Relaxed structures: Ba3Ge4

Films of Ba3Ge4 with (010) faces were cut to different thicknesses. Each has the bulk's composition, and bare surfaces. The in-plane lattice was held at the bulk's, and all atoms relaxed.

The (010) surface of Ba3Ge4 (Immm), 5.0 Å film, relaxed in r2SCAN:
14
Lattice="19.67 0 0 0 4.292 0 0 0 15.488" pbc="T T F"
Ba 9.835 2.146 5.493
Ba 5.247 0 5.915
Ba 14.424 0 5.915
Ge 7.214 2.146 7.263
Ge 12.456 2.146 7.263
Ge 1.336 2.146 7.386
Ge 18.334 2.146 7.386
Ge 8.499 0 8.102
Ge 11.171 0 8.102
Ge 2.621 0 8.225
Ge 17.049 0 8.225
Ba 4.589 2.146 9.573
Ba 15.082 2.146 9.573
Ba 0 0 9.995

The (010) surface of Ba3Ge4 (Immm), 5.0 Å film, relaxed in PBEsol:
14
Lattice="19.4441 0 0 0 4.2475 0 0 0 15.488" pbc="T T F"
Ba 9.722 2.124 5.557
Ba 5.209 0 5.95
Ba 14.235 0 5.95
Ge 7.122 2.124 7.307
Ge 12.322 2.124 7.307
Ge 1.319 2.124 7.366
Ge 18.125 2.124 7.366
Ge 8.403 0 8.122
Ge 11.041 0 8.122
Ge 2.6 0 8.181
Ge 16.844 0 8.181
Ba 4.513 2.124 9.538
Ba 14.931 2.124 9.538
Ba 0 0 9.931

The (010) surface of Ba3Ge4 (Immm), 7.5 Å film, relaxed in r2SCAN:
21
Lattice="19.67 0 0 0 4.292 0 0 0 17.976" pbc="T T F"
Ge 1.209 2.146 6.34
Ge 18.461 2.146 6.34
Ba 5.971 0 6.372
Ba 13.699 0 6.372
Ge 2.539 0 6.507
Ge 17.131 0 6.507
Ba 9.835 2.146 6.996
Ba 0 0 8.988
Ge 8.11 0 8.988
Ge 11.56 0 8.988
Ba 3.398 2.146 8.988
Ge 6.686 2.146 8.988
Ge 12.984 2.146 8.988
Ba 16.272 2.146 8.988
Ba 9.835 2.146 10.98
Ge 2.539 0 11.469
Ge 17.131 0 11.469
Ba 5.971 0 11.604
Ba 13.699 0 11.604
Ge 1.209 2.146 11.636
Ge 18.461 2.146 11.636

The (010) surface of Ba3Ge4 (Immm), 7.5 Å film, relaxed in PBEsol:
21
Lattice="19.4441 0 0 0 4.2475 0 0 0 17.976" pbc="T T F"
Ge 1.221 2.124 6.428
Ge 18.223 2.124 6.428
Ba 5.962 0 6.455
Ba 13.482 0 6.455
Ge 2.569 0 6.579
Ge 16.875 0 6.579
Ba 9.722 2.124 6.892
Ba 0 0 8.988
Ge 8.212 0 8.988
Ge 11.232 0 8.988
Ba 3.453 2.124 8.988
Ge 6.751 2.124 8.988
Ge 12.693 2.124 8.988
Ba 15.991 2.124 8.988
Ba 9.722 2.124 11.084
Ge 2.569 0 11.397
Ge 16.875 0 11.397
Ba 5.962 0 11.521
Ba 13.482 0 11.521
Ge 1.221 2.124 11.548
Ge 18.223 2.124 11.548

The (010) surface of Ba3Ge4 (Immm), 10.0 Å film, relaxed in r2SCAN:
28
Lattice="19.67 0 0 0 4.292 0 0 0 20.4639" pbc="T T F"
Ba 5.871 0 6.114
Ba 13.799 0 6.114
Ba 9.835 2.146 6.424
Ge 1.198 2.146 6.73
Ge 18.472 2.146 6.73
Ge 2.522 0 6.867
Ge 17.148 0 6.867
Ge 6.96 2.146 8.367
Ge 12.71 2.146 8.367
Ge 8.414 0 8.721
Ge 11.256 0 8.721
Ba 3.542 2.146 9.204
Ba 16.128 2.146 9.204
Ba 0 0 9.409
Ba 9.835 2.146 11.055
Ba 6.293 0 11.26
Ba 13.377 0 11.26
Ge 1.421 2.146 11.743
Ge 18.249 2.146 11.743
Ge 2.875 0 12.097
Ge 16.796 0 12.097
Ge 7.313 2.146 13.597
Ge 12.357 2.146 13.597
Ge 8.637 0 13.734
Ge 11.033 0 13.734
Ba 0 0 14.04
Ba 3.964 2.146 14.35
Ba 15.706 2.146 14.35

The (010) surface of Ba3Ge4 (Immm), 10.0 Å film, relaxed in PBEsol:
28
Lattice="19.4441 0 0 0 4.2475 0 0 0 20.4639" pbc="T T F"
Ba 5.854 0 6.215
Ba 13.59 0 6.215
Ba 9.722 2.124 6.473
Ge 1.208 2.124 6.769
Ge 18.236 2.124 6.769
Ge 2.541 0 6.907
Ge 16.903 0 6.907
Ge 6.924 2.124 8.443
Ge 12.52 2.124 8.443
Ge 8.372 0 8.788
Ge 11.072 0 8.788
Ba 3.531 2.124 9.223
Ba 15.913 2.124 9.223
Ba 0 0 9.376
Ba 9.722 2.124 11.088
Ba 6.191 0 11.241
Ba 13.253 0 11.241
Ge 1.35 2.124 11.676
Ge 18.094 2.124 11.676
Ge 2.798 0 12.021
Ge 16.646 0 12.021
Ge 7.181 2.124 13.557
Ge 12.263 2.124 13.557
Ge 8.514 0 13.695
Ge 10.93 0 13.695
Ba 0 0 13.991
Ba 3.868 2.124 14.249
Ba 15.576 2.124 14.249

The (010) surface of Ba3Ge4 (Immm), 12.4 Å film, relaxed in r2SCAN:
35
Lattice="19.67 0 0 0 4.292 0 0 0 22.9519" pbc="T T F"
Ba 6.068 0 6.244
Ba 13.602 0 6.244
Ge 1.216 2.146 6.4
Ge 18.454 2.146 6.4
Ge 2.551 0 6.515
Ge 17.119 0 6.515
Ba 9.835 2.146 6.739
Ge 6.959 2.146 8.65
Ge 12.711 2.146 8.65
Ba 3.542 2.146 8.918
Ba 16.128 2.146 8.918
Ba 0 0 9.04
Ge 8.418 0 9.008
Ge 11.252 0 9.008
Ge 2.711 0 11.476
Ba 6.221 0 11.476
Ba 13.449 0 11.476
Ge 16.959 0 11.476
Ge 1.293 2.146 11.476
Ba 9.835 2.146 11.476
Ge 18.377 2.146 11.476
Ba 0 0 13.912
Ge 8.418 0 13.944
Ge 11.252 0 13.944
Ba 3.542 2.146 14.034
Ba 16.128 2.146 14.034
Ge 6.959 2.146 14.302
Ge 12.711 2.146 14.302
Ba 9.835 2.146 16.213
Ge 2.551 0 16.437
Ge 17.119 0 16.437
Ge 1.216 2.146 16.552
Ge 18.454 2.146 16.552
Ba 6.068 0 16.708
Ba 13.602 0 16.708

The (010) surface of Ba3Ge4 (Immm), 12.4 Å film, relaxed in PBEsol:
35
Lattice="19.4441 0 0 0 4.2475 0 0 0 22.9519" pbc="T T F"
Ba 6.023 0 6.352
Ba 13.421 0 6.352
Ge 1.222 2.124 6.502
Ge 18.222 2.124 6.502
Ge 2.563 0 6.625
Ge 16.881 0 6.625
Ba 9.722 2.124 6.776
Ge 6.911 2.124 8.706
Ge 12.533 2.124 8.706
Ba 3.54 2.124 8.98
Ba 15.904 2.124 8.98
Ba 0 0 9.068
Ge 8.367 0 9.056
Ge 11.077 0 9.056
Ge 2.68 0 11.476
Ba 6.154 0 11.476
Ba 13.29 0 11.476
Ge 16.764 0 11.476
Ge 1.268 2.124 11.476
Ba 9.722 2.124 11.476
Ge 18.176 2.124 11.476
Ba 0 0 13.884
Ge 8.367 0 13.896
Ge 11.077 0 13.896
Ba 3.54 2.124 13.972
Ba 15.904 2.124 13.972
Ge 6.911 2.124 14.246
Ge 12.533 2.124 14.246
Ba 9.722 2.124 16.176
Ge 2.563 0 16.327
Ge 16.881 0 16.327
Ge 1.222 2.124 16.449
Ge 18.222 2.124 16.449
Ba 6.023 0 16.599
Ba 13.421 0 16.599
